Relaxed structures: BaPbSn2O6

A uniaxial stress strained BaPbSn2O6 along [110]. Positive strain is tensile. The atoms and the rest of the lattice relaxed, so that the only stress is the imposed one.

BaPbSn2O6 (P4/mmm), -1.6% uniaxial strain along [110], relaxed in r2SCAN (VASP):
{"group": "Cmmm", "cell": {"a": 5.719, "b": 5.838, "c": 8.243}, "sites": [["Ba", "2c", 0, 0.5, 0.5], ["O", "2a", 0, 0, 0], ["O", "2d", 0, 0, 0.5], ["O", "8m", 0.25, 0.25, 0.2473], ["Pb", "2b", 0, 0.5, 0], ["Sn", "4k", 0, 0, 0.2476]]}

BaPbSn2O6 (P4/mmm), -1.6% uniaxial strain along [110], relaxed in PBEsol (Quantum ESPRESSO):
{"group": "Cmmm", "cell": {"a": 5.709, "b": 5.83, "c": 8.227}, "sites": [["Ba", "2c", 0, 0.5, 0.5], ["O", "2a", 0, 0, 0], ["O", "2d", 0, 0, 0.5], ["O", "8m", 0.25, 0.25, 0.2474], ["Pb", "2b", 0, 0.5, 0], ["Sn", "4k", 0, 0, 0.2475]]}

BaPbSn2O6 (P4/mmm), -1.6% uniaxial strain along [110], relaxed in r2SCAN+rVV10 (VASP):
{"group": "Cmmm", "cell": {"a": 5.691, "b": 5.811, "c": 8.201}, "sites": [["Ba", "2c", 0, 0.5, 0.5], ["O", "2a", 0, 0, 0], ["O", "2d", 0, 0, 0.5], ["O", "8m", 0.25, 0.25, 0.2463], ["Pb", "2b", 0, 0.5, 0], ["Sn", "4k", 0, 0, 0.2471]]}

BaPbSn2O6 (P4/mmm), -0.8% uniaxial strain along [110], relaxed in r2SCAN (VASP):
{"group": "Cmmm", "cell": {"a": 5.765, "b": 5.824, "c": 8.227}, "sites": [["Ba", "2c", 0, 0.5, 0.5], ["O", "2a", 0, 0, 0], ["O", "2d", 0, 0, 0.5], ["O", "8m", 0.25, 0.25, 0.2473], ["Pb", "2b", 0, 0.5, 0], ["Sn", "4k", 0, 0, 0.2476]]}

BaPbSn2O6 (P4/mmm), -0.8% uniaxial strain along [110], relaxed in PBEsol (Quantum ESPRESSO):
{"group": "Cmmm", "cell": {"a": 5.755, "b": 5.816, "c": 8.211}, "sites": [["Ba", "2c", 0, 0.5, 0.5], ["O", "2a", 0, 0, 0], ["O", "2d", 0, 0, 0.5], ["O", "8m", 0.25, 0.25, 0.2474], ["Pb", "2b", 0, 0.5, 0], ["Sn", "4k", 0, 0, 0.2475]]}

BaPbSn2O6 (P4/mmm), -0.8% uniaxial strain along [110], relaxed in r2SCAN+rVV10 (VASP):
{"group": "Cmmm", "cell": {"a": 5.737, "b": 5.797, "c": 8.185}, "sites": [["Ba", "2c", 0, 0.5, 0.5], ["O", "2a", 0, 0, 0], ["O", "2d", 0, 0, 0.5], ["O", "8m", 0.25, 0.25, 0.2462], ["Pb", "2b", 0, 0.5, 0], ["Sn", "4k", 0, 0, 0.2471]]}

BaPbSn2O6 (P4/mmm), +0.8% uniaxial strain along [110], relaxed in r2SCAN (VASP):
{"group": "Cmmm", "cell": {"a": 5.799, "b": 5.858, "c": 8.196}, "sites": [["Ba", "2c", 0, 0.5, 0.5], ["O", "2a", 0, 0, 0], ["O", "2d", 0, 0, 0.5], ["O", "8m", 0.25, 0.25, 0.2473], ["Pb", "2b", 0, 0.5, 0], ["Sn", "4k", 0, 0, 0.2476]]}

BaPbSn2O6 (P4/mmm), +0.8% uniaxial strain along [110], relaxed in PBEsol (Quantum ESPRESSO):
{"group": "Cmmm", "cell": {"a": 5.788, "b": 5.848, "c": 8.181}, "sites": [["Ba", "2c", 0, 0.5, 0.5], ["O", "2a", 0, 0, 0], ["O", "2d", 0, 0, 0.5], ["O", "8m", 0.25, 0.25, 0.2473], ["Pb", "2b", 0, 0.5, 0], ["Sn", "4k", 0, 0, 0.2476]]}

BaPbSn2O6 (P4/mmm), +0.8% uniaxial strain along [110], relaxed in r2SCAN+rVV10 (VASP):
{"group": "Cmmm", "cell": {"a": 5.77, "b": 5.83, "c": 8.155}, "sites": [["Ba", "2c", 0, 0.5, 0.5], ["O", "2a", 0, 0, 0], ["O", "2d", 0, 0, 0.5], ["O", "8m", 0.25, 0.25, 0.2462], ["Pb", "2b", 0, 0.5, 0], ["Sn", "4k", 0, 0, 0.2472]]}

BaPbSn2O6 (P4/mmm), +1.6% uniaxial strain along [110], relaxed in r2SCAN (VASP):
{"group": "Cmmm", "cell": {"a": 5.788, "b": 5.905, "c": 8.181}, "sites": [["Ba", "2c", 0, 0.5, 0.5], ["O", "2a", 0, 0, 0], ["O", "2d", 0, 0, 0.5], ["O", "8m", 0.25, 0.25, 0.2472], ["Pb", "2b", 0, 0.5, 0], ["Sn", "4k", 0, 0, 0.2476]]}

BaPbSn2O6 (P4/mmm), +1.6% uniaxial strain along [110], relaxed in PBEsol (Quantum ESPRESSO):
{"group": "Cmmm", "cell": {"a": 5.776, "b": 5.895, "c": 8.167}, "sites": [["Ba", "2c", 0, 0.5, 0.5], ["O", "2a", 0, 0, 0], ["O", "2d", 0, 0, 0.5], ["O", "8m", 0.25, 0.25, 0.2473], ["Pb", "2b", 0, 0.5, 0], ["Sn", "4k", 0, 0, 0.2476]]}

BaPbSn2O6 (P4/mmm), +1.6% uniaxial strain along [110], relaxed in r2SCAN+rVV10 (VASP):
{"group": "Cmmm", "cell": {"a": 5.758, "b": 5.876, "c": 8.141}, "sites": [["Ba", "2c", 0, 0.5, 0.5], ["O", "2a", 0, 0, 0], ["O", "2d", 0, 0, 0.5], ["O", "8m", 0.25, 0.25, 0.2462], ["Pb", "2b", 0, 0.5, 0], ["Sn", "4k", 0, 0, 0.2472]]}

BaPbSn2O6 (P4/mmm), +1.6% uniaxial strain along [110], other dimensions held, relaxed in r2SCAN (VASP):
{"group": "Cmmm", "cell": {"a": 5.812, "b": 5.905, "c": 8.211}, "sites": [["Ba", "2c", 0, 0.5, 0.5], ["O", "2a", 0, 0, 0], ["O", "2d", 0, 0, 0.5], ["O", "8m", 0.25, 0.25, 0.2472], ["Pb", "2b", 0, 0.5, 0], ["Sn", "4k", 0, 0, 0.2475]]}

BaPbSn2O6 (P4/mmm), +1.6% uniaxial strain along [110], other dimensions held, relaxed in PBEsol (Quantum ESPRESSO):
{"group": "Cmmm", "cell": {"a": 5.802, "b": 5.895, "c": 8.196}, "sites": [["Ba", "2c", 0, 0.5, 0.5], ["O", "2a", 0, 0, 0], ["O", "2d", 0, 0, 0.5], ["O", "8m", 0.25, 0.25, 0.2473], ["Pb", "2b", 0, 0.5, 0], ["Sn", "4k", 0, 0, 0.2475]]}

BaPbSn2O6 (P4/mmm), +1.6% uniaxial strain along [110], other dimensions held, relaxed in r2SCAN+rVV10 (VASP):
{"group": "Cmmm", "cell": {"a": 5.784, "b": 5.876, "c": 8.17}, "sites": [["Ba", "2c", 0, 0.5, 0.5], ["O", "2a", 0, 0, 0], ["O", "2d", 0, 0, 0.5], ["O", "8m", 0.25, 0.25, 0.2462], ["Pb", "2b", 0, 0.5, 0], ["Sn", "4k", 0, 0, 0.2471]]}
